Relaxed structures: Cu2ZnGeTe4

The Cu and Zn atoms of Cu2ZnGeTe4 were arranged in different patterns on the sites that they share. All patterns used one cell of 16 atoms with 6 of these sites, and the atoms and the lattice relaxed.

Cu2ZnGeTe4 (Fmm2), relaxed in r2SCAN (VASP):
{"group": "Fmm2", "cell": {"a": 8.523, "b": 8.525, "c": 11.982}, "sites": [["Cu", "8b", 0.25, 0.25, 0.2501], ["Ge", "4a", 0, 0, 0.5], ["Te", "8c", 0, 0.2486, 0.3675], ["Te", "8d", 0.2487, 0, 0.6325], ["Zn", "4a", 0, 0, 0.9998]]}

Cu2ZnGeTe4 (Fmm2), relaxed in PBEsol (GPAW):
{"group": "Fmm2", "cell": {"a": 8.465, "b": 8.47, "c": 11.853}, "sites": [["Cu", "8b", 0.25, 0.25, 0.25], ["Ge", "4a", 0, 0, 0.5], ["Te", "8c", 0, 0.2499, 0.8664], ["Te", "8d", 0.2499, 0, 0.1336], ["Zn", "4a", 0, 0, 0]]}

Cu2ZnGeTe4 (C2), relaxed in r2SCAN (VASP):
{"group": "C2", "cell": {"a": 8.52, "b": 11.985, "c": 6.025, "beta": 134.99}, "sites": [["Cu", "2a", 0, 0.0002, 0], ["Cu", "2b", 0, 0.7503, 0.5], ["Ge", "2a", 0, 0.5, 0], ["Te", "4c", 0.2393, 0.8737, 0.9884], ["Te", "4c", 0.2488, 0.6263, 0.5097], ["Zn", "2b", 0, 0.2497, 0.5]]}

Cu2ZnGeTe4 (Aem2), relaxed in PBEsol (GPAW):
{"group": "Aem2", "cell": {"a": 8.454, "b": 8.443, "c": 11.911}, "sites": [["Cu", "4b", 0.5, 0, 0.0049], ["Cu", "4c", 0.2545, 0.25, 0.7502], ["Ge", "4c", 0.2556, 0.25, 0.2498], ["Te", "4c", 0.0086, 0.25, 0.6261], ["Te", "4c", 0.4933, 0.25, 0.6201], ["Te", "8d", 0.2598, 0.0074, 0.8773], ["Zn", "4a", 0, 0, 0.4944]]}

Cu2ZnGeTe4 (Ama2), relaxed in PBEsol (GPAW):
{"group": "Ama2", "cell": {"a": 8.45, "b": 8.454, "c": 11.891}, "sites": [["Cu", "4a", 0, 0, 0.9974], ["Cu", "4b", 0.25, 0.2439, 0.7496], ["Ge", "4b", 0.25, 0.2631, 0.2502], ["Te", "4b", 0.25, 0.0106, 0.8831], ["Te", "4b", 0.25, 0.4958, 0.8706], ["Te", "8c", 0.007, 0.2577, 0.6229], ["Zn", "4a", 0, 0, 0.5032]]}
